Relaxed structures: TaTi2SiC4

In TaTi2SiC4, every Ta atom was replaced by V or Nb. Each began in the structure of TaTi2SiC4, and the atoms and the lattice relaxed within its symmetry.

TaTi2SiC4 (P3m1), relaxed in AM05 (VASP):
{"group": "P3m1", "cell": {"a": 3.266, "c": 10.817}, "sites": [["C", "1a", 0, 0, 0.7368], ["C", "1b", "1/3", "2/3", 0.0005], ["C", "1b", "1/3", "2/3", 0.5073], ["C", "1c", "2/3", "1/3", 0.257], ["Si", "1b", "1/3", "2/3", 0.6812], ["Ta", "1a", 0, 0, 0.9323], ["Ti", "1b", "1/3", "2/3", 0.195], ["Ti", "1c", "2/3", "1/3", 0.4419]]}

TaTi2SiC4 (P3m1), relaxed in r2SCAN+SOC (our DFT code):
{"group": "P3m1", "cell": {"a": 3.282, "c": 10.878}, "sites": [["C", "1a", 0, 0, 0.7369], ["C", "1b", "1/3", "2/3", 0.5082], ["C", "1b", "1/3", "2/3", 0.9994], ["C", "1c", "2/3", "1/3", 0.2572], ["Si", "1b", "1/3", "2/3", 0.6808], ["Ta", "1a", 0, 0, 0.9324], ["Ti", "1b", "1/3", "2/3", 0.1946], ["Ti", "1c", "2/3", "1/3", 0.4425]]}

TaTi2SiC4 (P3m1), relaxed in WC (SIESTA):
{"group": "P3m1", "cell": {"a": 3.281, "c": 10.852}, "sites": [["C", "1a", 0, 0, 0.7379], ["C", "1b", "1/3", "2/3", 0.0006], ["C", "1b", "1/3", "2/3", 0.5064], ["C", "1c", "2/3", "1/3", 0.2566], ["Si", "1b", "1/3", "2/3", 0.6812], ["Ta", "1a", 0, 0, 0.933], ["Ti", "1b", "1/3", "2/3", 0.1948], ["Ti", "1c", "2/3", "1/3", 0.4415]]}

VTi2SiC4 (P3m1), relaxed in r2SCAN (our DFT code):
{"group": "P3m1", "cell": {"a": 3.212, "c": 10.691}, "sites": [["C", "1a", 0, 0, 0.7461], ["C", "1b", "1/3", "2/3", 0.5153], ["C", "1b", "1/3", "2/3", 0.9855], ["C", "1c", "2/3", "1/3", 0.254], ["Si", "1b", "1/3", "2/3", 0.691], ["Ti", "1b", "1/3", "2/3", 0.1844], ["Ti", "1c", "2/3", "1/3", 0.4432], ["V", "1a", 0, 0, 0.9324]]}

VTi2SiC4 (P3m1), relaxed in PBEsol (our DFT code):
{"group": "P3m1", "cell": {"a": 3.195, "c": 10.636}, "sites": [["C", "1a", 0, 0, 0.7474], ["C", "1b", "1/3", "2/3", 0.5151], ["C", "1b", "1/3", "2/3", 0.9853], ["C", "1c", "2/3", "1/3", 0.2535], ["Si", "1b", "1/3", "2/3", 0.6918], ["Ti", "1b", "1/3", "2/3", 0.1836], ["Ti", "1c", "2/3", "1/3", 0.4423], ["V", "1a", 0, 0, 0.933]]}

VTi2SiC4 (P3m1), relaxed in AM05 (VASP):
{"group": "P3m1", "cell": {"a": 3.193, "c": 10.631}, "sites": [["C", "1a", 0, 0, 0.7473], ["C", "1b", "1/3", "2/3", 0.5152], ["C", "1b", "1/3", "2/3", 0.9852], ["C", "1c", "2/3", "1/3", 0.2536], ["Si", "1b", "1/3", "2/3", 0.6919], ["Ti", "1b", "1/3", "2/3", 0.1836], ["Ti", "1c", "2/3", "1/3", 0.4424], ["V", "1a", 0, 0, 0.9329]]}

VTi2SiC4 (P3m1), relaxed in OFR2 (VASP):
{"group": "P3m1", "cell": {"a": 3.209, "c": 10.683}, "sites": [["C", "1a", 0, 0, 0.7469], ["C", "1b", "1/3", "2/3", 0.5147], ["C", "1b", "1/3", "2/3", 0.986], ["C", "1c", "2/3", "1/3", 0.2538], ["Si", "1b", "1/3", "2/3", 0.691], ["Ti", "1b", "1/3", "2/3", 0.1841], ["Ti", "1c", "2/3", "1/3", 0.4425], ["V", "1a", 0, 0, 0.9331]]}

VTi2SiC4 (P3m1), relaxed in r2SCAN+SOC (our DFT code):
{"group": "P3m1", "cell": {"a": 3.211, "c": 10.692}, "sites": [["C", "1a", 0, 0, 0.7462], ["C", "1b", "1/3", "2/3", 0.5153], ["C", "1b", "1/3", "2/3", 0.9855], ["C", "1c", "2/3", "1/3", 0.254], ["Si", "1b", "1/3", "2/3", 0.691], ["Ti", "1b", "1/3", "2/3", 0.1844], ["Ti", "1c", "2/3", "1/3", 0.4431], ["V", "1a", 0, 0, 0.9323]]}

VTi2SiC4 (P3m1), relaxed in HSE06 (our DFT code):
{"group": "P3m1", "cell": {"a": 3.198, "c": 10.643}, "sites": [["C", "1a", 0, 0, 0.7468], ["C", "1b", "1/3", "2/3", 0.515], ["C", "1b", "1/3", "2/3", 0.9849], ["C", "1c", "2/3", "1/3", 0.2537], ["Si", "1b", "1/3", "2/3", 0.6917], ["Ti", "1b", "1/3", "2/3", 0.1844], ["Ti", "1c", "2/3", "1/3", 0.443], ["V", "1a", 0, 0, 0.9325]]}

VTi2SiC4 (P3m1), relaxed in WC (SIESTA):
{"group": "P3m1", "cell": {"a": 3.21, "c": 10.683}, "sites": [["C", "1a", 0, 0, 0.7477], ["C", "1b", "1/3", "2/3", 0.514], ["C", "1b", "1/3", "2/3", 0.9862], ["C", "1c", "2/3", "1/3", 0.2534], ["Si", "1b", "1/3", "2/3", 0.6915], ["Ti", "1b", "1/3", "2/3", 0.1838], ["Ti", "1c", "2/3", "1/3", 0.4419], ["V", "1a", 0, 0, 0.9335]]}

NbTi2SiC4 (P3m1), relaxed in r2SCAN (our DFT code):
{"group": "P3m1", "cell": {"a": 3.284, "c": 10.892}, "sites": [["C", "1a", 0, 0, 0.7356], ["C", "1b", "1/3", "2/3", 0.0007], ["C", "1b", "1/3", "2/3", 0.5079], ["C", "1c", "2/3", "1/3", 0.2576], ["Nb", "1a", 0, 0, 0.9322], ["Si", "1b", "1/3", "2/3", 0.6805], ["Ti", "1b", "1/3", "2/3", 0.195], ["Ti", "1c", "2/3", "1/3", 0.4426]]}

NbTi2SiC4 (P3m1), relaxed in PBEsol (our DFT code):
{"group": "P3m1", "cell": {"a": 3.265, "c": 10.832}, "sites": [["C", "1a", 0, 0, 0.7361], ["C", "1b", "1/3", "2/3", 0.0011], ["C", "1b", "1/3", "2/3", 0.5073], ["C", "1c", "2/3", "1/3", 0.2573], ["Nb", "1a", 0, 0, 0.9322], ["Si", "1b", "1/3", "2/3", 0.6812], ["Ti", "1b", "1/3", "2/3", 0.1948], ["Ti", "1c", "2/3", "1/3", 0.4419]]}

NbTi2SiC4 (P3m1), relaxed in AM05 (VASP):
{"group": "P3m1", "cell": {"a": 3.262, "c": 10.825}, "sites": [["C", "1a", 0, 0, 0.7362], ["C", "1b", "1/3", "2/3", 0.0007], ["C", "1b", "1/3", "2/3", 0.5075], ["C", "1c", "2/3", "1/3", 0.2573], ["Nb", "1a", 0, 0, 0.9321], ["Si", "1b", "1/3", "2/3", 0.6815], ["Ti", "1b", "1/3", "2/3", 0.1947], ["Ti", "1c", "2/3", "1/3", 0.442]]}

NbTi2SiC4 (P3m1), relaxed in OFR2 (VASP):
{"group": "P3m1", "cell": {"a": 3.278, "c": 10.881}, "sites": [["C", "1a", 0, 0, 0.7363], ["C", "1b", "1/3", "2/3", 0.0011], ["C", "1b", "1/3", "2/3", 0.5073], ["C", "1c", "2/3", "1/3", 0.2573], ["Nb", "1a", 0, 0, 0.9324], ["Si", "1b", "1/3", "2/3", 0.6809], ["Ti", "1b", "1/3", "2/3", 0.1946], ["Ti", "1c", "2/3", "1/3", 0.442]]}

NbTi2SiC4 (P3m1), relaxed in r2SCAN+SOC (our DFT code):
{"group": "P3m1", "cell": {"a": 3.284, "c": 10.892}, "sites": [["C", "1a", 0, 0, 0.7356], ["C", "1b", "1/3", "2/3", 0.0006], ["C", "1b", "1/3", "2/3", 0.5079], ["C", "1c", "2/3", "1/3", 0.2576], ["Nb", "1a", 0, 0, 0.9322], ["Si", "1b", "1/3", "2/3", 0.6805], ["Ti", "1b", "1/3", "2/3", 0.195], ["Ti", "1c", "2/3", "1/3", 0.4425]]}

NbTi2SiC4 (P3m1), relaxed in HSE06 (our DFT code):
{"group": "P3m1", "cell": {"a": 3.272, "c": 10.839}, "sites": [["C", "1a", 0, 0, 0.736], ["C", "1b", "1/3", "2/3", 0.0004], ["C", "1b", "1/3", "2/3", 0.5072], ["C", "1c", "2/3", "1/3", 0.2573], ["Nb", "1a", 0, 0, 0.9326], ["Si", "1b", "1/3", "2/3", 0.6811], ["Ti", "1b", "1/3", "2/3", 0.195], ["Ti", "1c", "2/3", "1/3", 0.4424]]}

NbTi2SiC4 (P3m1), relaxed in WC (SIESTA):
{"group": "P3m1", "cell": {"a": 3.28, "c": 10.878}, "sites": [["C", "1a", 0, 0, 0.7365], ["C", "1b", "1/3", "2/3", 0.002], ["C", "1b", "1/3", "2/3", 0.5063], ["C", "1c", "2/3", "1/3", 0.2571], ["Nb", "1a", 0, 0, 0.9324], ["Si", "1b", "1/3", "2/3", 0.681], ["Ti", "1b", "1/3", "2/3", 0.1951], ["Ti", "1c", "2/3", "1/3", 0.4416]]}

VTi2SiC4 (P3m1), held on the lattice of TaTi2SiC4, relaxed in r2SCAN (our DFT code):
{"group": "P3m1", "cell": {"a": 3.284, "c": 10.877}, "sites": [["C", "1a", 0, 0, 0.7463], ["C", "1b", "1/3", "2/3", 0.5144], ["C", "1b", "1/3", "2/3", 0.9852], ["C", "1c", "2/3", "1/3", 0.254], ["Si", "1b", "1/3", "2/3", 0.6901], ["Ti", "1b", "1/3", "2/3", 0.1858], ["Ti", "1c", "2/3", "1/3", 0.4435], ["V", "1a", 0, 0, 0.9327]]}

VTi2SiC4 (P3m1), held on the lattice of TaTi2SiC4, relaxed in PBEsol (our DFT code):
{"group": "P3m1", "cell": {"a": 3.268, "c": 10.818}, "sites": [["C", "1a", 0, 0, 0.7476], ["C", "1b", "1/3", "2/3", 0.5141], ["C", "1b", "1/3", "2/3", 0.9849], ["C", "1c", "2/3", "1/3", 0.2534], ["Si", "1b", "1/3", "2/3", 0.691], ["Ti", "1b", "1/3", "2/3", 0.185], ["Ti", "1c", "2/3", "1/3", 0.4426], ["V", "1a", 0, 0, 0.9334]]}

VTi2SiC4 (P3m1), held on the lattice of TaTi2SiC4, relaxed in AM05 (VASP):
{"group": "P3m1", "cell": {"a": 3.266, "c": 10.817}, "sites": [["C", "1a", 0, 0, 0.7475], ["C", "1b", "1/3", "2/3", 0.5143], ["C", "1b", "1/3", "2/3", 0.9847], ["C", "1c", "2/3", "1/3", 0.2535], ["Si", "1b", "1/3", "2/3", 0.6911], ["Ti", "1b", "1/3", "2/3", 0.1849], ["Ti", "1c", "2/3", "1/3", 0.4427], ["V", "1a", 0, 0, 0.9332]]}

VTi2SiC4 (P3m1), held on the lattice of TaTi2SiC4, relaxed in OFR2 (VASP):
{"group": "P3m1", "cell": {"a": 3.28, "c": 10.875}, "sites": [["C", "1a", 0, 0, 0.7472], ["C", "1b", "1/3", "2/3", 0.5138], ["C", "1b", "1/3", "2/3", 0.9856], ["C", "1c", "2/3", "1/3", 0.2537], ["Si", "1b", "1/3", "2/3", 0.6903], ["Ti", "1b", "1/3", "2/3", 0.1853], ["Ti", "1c", "2/3", "1/3", 0.4428], ["V", "1a", 0, 0, 0.9334]]}

VTi2SiC4 (P3m1), held on the lattice of TaTi2SiC4, relaxed in r2SCAN+SOC (our DFT code):
{"group": "P3m1", "cell": {"a": 3.282, "c": 10.877}, "sites": [["C", "1a", 0, 0, 0.7463], ["C", "1b", "1/3", "2/3", 0.5145], ["C", "1b", "1/3", "2/3", 0.9852], ["C", "1c", "2/3", "1/3", 0.254], ["Si", "1b", "1/3", "2/3", 0.6902], ["Ti", "1b", "1/3", "2/3", 0.1857], ["Ti", "1c", "2/3", "1/3", 0.4435], ["V", "1a", 0, 0, 0.9326]]}

VTi2SiC4 (P3m1), held on the lattice of TaTi2SiC4, relaxed in HSE06 (our DFT code):
{"group": "P3m1", "cell": {"a": 3.275, "c": 10.837}, "sites": [["C", "1a", 0, 0, 0.7468], ["C", "1b", "1/3", "2/3", 0.514], ["C", "1b", "1/3", "2/3", 0.9845], ["C", "1c", "2/3", "1/3", 0.2537], ["Si", "1b", "1/3", "2/3", 0.6909], ["Ti", "1b", "1/3", "2/3", 0.1858], ["Ti", "1c", "2/3", "1/3", 0.4435], ["V", "1a", 0, 0, 0.9327]]}

VTi2SiC4 (P3m1), held on the lattice of TaTi2SiC4, relaxed in WC (SIESTA):
{"group": "P3m1", "cell": {"a": 3.281, "c": 10.853}, "sites": [["C", "1a", 0, 0, 0.748], ["C", "1b", "1/3", "2/3", 0.5129], ["C", "1b", "1/3", "2/3", 0.9859], ["C", "1c", "2/3", "1/3", 0.2532], ["Si", "1b", "1/3", "2/3", 0.6907], ["Ti", "1b", "1/3", "2/3", 0.1852], ["Ti", "1c", "2/3", "1/3", 0.4421], ["V", "1a", 0, 0, 0.9339]]}
